Computed properties of Cs2AlGaF8 (I4/mmm)

This crystal was derived from RbAlF4 (P4/mmm) by replacing Rb by Cs, then replacing 50% of the Al by Ga in an ordered pattern.

How was it computed?
The geometry is from r2SCAN (our DFT code, 500 eV cutoff) under symmetry constraints. Single-point runs followed with the hybrid HSE06 (VASP). Values from PBEsol (our DFT code) follow a separate relaxation.

Computing times, on virtual CPUs of a shared AMD EPYC server
Method | k-points | One run
r2SCAN (our DFT code) | 5×5×5 | 31 s on 1 CPU
PBEsol (our DFT code) | 5×5×5 | 19 s on 1 CPU
r2SCAN+D4 (our DFT code) | 5×5×5 | 17 s on 1 CPU
HSE06 (VASP) | 3×3×3 | not given
DD-PBE0 (our DFT code) | 3×3×3 | 42 s on 1 CPU
RPA@r2SCAN (VASP) | n/a | not given
HSE06+BSE (VASP) | 4×4×4 | not given
One run is the wall time to compute the 12-atom cell from scratch, at fixed geometry with those k-points, plus any analysis of its bands, orbitals and charges, which differs between methods. One run of DD-PBE0 (our DFT code) leaves out the run for its permittivity. The time of a method with +BSE in its name includes its semilocal bands and screening, but not the run whose gap it borrows. The RPA's time for a cell covers about twenty starts of its program, on the primitive cell and several k-meshes, which count as one run.

Where are the atoms?
The crystal is tetragonal, I4/mmm (No. 139), with a = 5.374 Å, c = 12.934 Å. Its sites are F 8h (0.244, 0.244, 0), 4e (0, 0, 0.3591), 4e (0, 0, 0.1359); Ga 2b (0, 0, 1/2); Al 2a (0, 0, 0); Cs 4d (0, 1/2, 1/4). Cs has 8 F at 3.04 to 3.07 Å; Al has 6 F at 1.76 to 1.86 Å; Ga has 6 F at 1.82 to 1.94 Å.

What does the calculation predict?
Band gap (eV): r2SCAN gives 7.15, HSE06 gives 8.52, PBEsol gives 6.03
Formation energy (eV/atom): r2SCAN gives −3.335, PBEsol gives −3.069
Volume per atom (Å³): r2SCAN gives 15.57, PBEsol gives 15.57
Mean static permittivity: r2SCAN gives 7.0, PBEsol gives 8.2
Bulk modulus (GPa): PBEsol gives 55
Harmonic-mean electron mass (m_e): r2SCAN gives 0.561, PBEsol gives 0.544

In r2SCAN the gap is direct in this ordered cell; the valence edge is mainly F p. AK13 in the program VASP disagrees on the harmonic-mean electron mass, giving 0.990 m_e. The hybrid DD-PBE0 in our DFT code disagrees on the band gap, giving 11.76 eV. Excitons were added by the Bethe-Salpeter equation (HSE06+BSE, in VASP), on PBEsol bands moved rigidly to the gap of HSE06. A supercell's folded zone can make an indirect gap and its exciton count as direct. In tests, such excitons' binding energies lay up to 35% above those of published calculations. The ions are held still. In a polar crystal their screening weakens the real binding, at times severalfold if it is well under 1 eV. The equation's k-mesh and limited bands can put its refractive index 5% off, or 10% near the absorption edge. HSE06's gap is often 1 to 3 eV too narrow in a wide-gap crystal, and about 1 eV in a thin film, which puts the excitons too low by as much, and an index up to 15% too high. In HSE06+BSE, the lowest direct exciton's binding energy is 1.78 eV, the lowest bright exciton's energy is 7.18 eV and the mean refractive index at 589 nm is 1.54. The binding energy counts from the smallest direct gap, and that exciton is dark or weak.

What is known of its stability?
At 0 K, r2SCAN finds it unstable, with imaginary vibration at the zone centre (down to 40i cm⁻¹). The RPA's numerical error is about 5 meV per atom in a crystal with a clear gap and 15 in one without, or at times three times that, so it doesn't resolve smaller differences. In RPA@r2SCAN (VASP), at the r2SCAN geometry, this crystal's formation energy from the elements is −3.300 eV/atom.